Relaxed structures: BN

A uniaxial stress strained BN along [11-20]. Positive strain is tensile. The atoms and the rest of the lattice relaxed, so that the only stress is the imposed one.

BN (P63/mmc), -1.6% uniaxial strain along [11-20], relaxed in rev-vdW-DF2 (VASP):
{"group": "Cmcm", "cell": {"a": 2.47, "b": 4.363, "c": 6.541}, "sites": [["B", "4c", 0, 0.0023, 0.75], ["N", "4c", 0, 0.3342, 0.75]]}
